Relaxed structures: TiV2NbO8

In TiV2NbO8, every V atom was replaced by Mo or Ta. Each began in the structure of TiV2NbO8, and the atoms and the lattice relaxed within its symmetry.

TiV2NbO8 (Immm), spin-polarized, unstable to distortion according to a learned potential, relaxed in optB88-vdW (SIESTA):
{"group": "Immm", "cell": {"a": 5.947, "b": 6.562, "c": 6.594}, "sites": [["Nb", "2d", 0, 0.5, 0], ["O", "4g", 0, 0.1918, 0], ["O", "4h", 0, 0.3023, 0.5], ["O", "8m", 0.2478, 0, 0.3016], ["Ti", "2c", 0, 0, 0.5], ["V", "4e", 0.2423, 0.5, 0.5]]}

TiMo2NbO8 (Immm), unstable to distortion according to a learned potential, relaxed in optB88-vdW (SIESTA):
{"group": "Immm", "cell": {"a": 5.84, "b": 6.749, "c": 6.89}, "sites": [["Mo", "4e", 0.2209, 0.5, 0.5], ["Nb", "2c", 0, 0, 0.5], ["O", "4i", 0, 0, 0.1974], ["O", "4j", 0, 0.5, 0.2792], ["O", "8n", 0.2483, 0.2982, 0], ["Ti", "2d", 0, 0.5, 0]]}

TiTa2NbO8 (Immm), unstable to distortion according to a learned potential, relaxed in optB88-vdW (SIESTA):
{"group": "Immm", "cell": {"a": 5.988, "b": 6.808, "c": 6.88}, "sites": [["Nb", "2c", 0, 0, 0.5], ["O", "4i", 0, 0, 0.2021], ["O", "4j", 0, 0.5, 0.2962], ["O", "8n", 0.2455, 0.2953, 0], ["Ta", "4e", 0.2468, 0.5, 0.5], ["Ti", "2d", 0, 0.5, 0]]}

TiMo2NbO8 (Immm), held on the lattice of TiV2NbO8, relaxed in PBEsol (VASP):
{"group": "Immm", "cell": {"a": 5.867, "b": 6.514, "c": 6.539}, "sites": [["Mo", "4e", 0.2211, 0.5, 0.5], ["Nb", "2d", 0, 0.5, 0], ["O", "4g", 0, 0.1943, 0], ["O", "4h", 0, 0.2802, 0.5], ["O", "8m", 0.2468, 0, 0.2984], ["Ti", "2c", 0, 0, 0.5]]}

TiMo2NbO8 (Immm), held on the lattice of TiV2NbO8, relaxed in optB88-vdW (SIESTA):
{"group": "Immm", "cell": {"a": 5.946, "b": 6.563, "c": 6.596}, "sites": [["Mo", "4e", 0.222, 0.5, 0.5], ["Nb", "2d", 0, 0.5, 0], ["O", "4g", 0, 0.1938, 0], ["O", "4h", 0, 0.2802, 0.5], ["O", "8m", 0.2472, 0, 0.2996], ["Ti", "2c", 0, 0, 0.5]]}
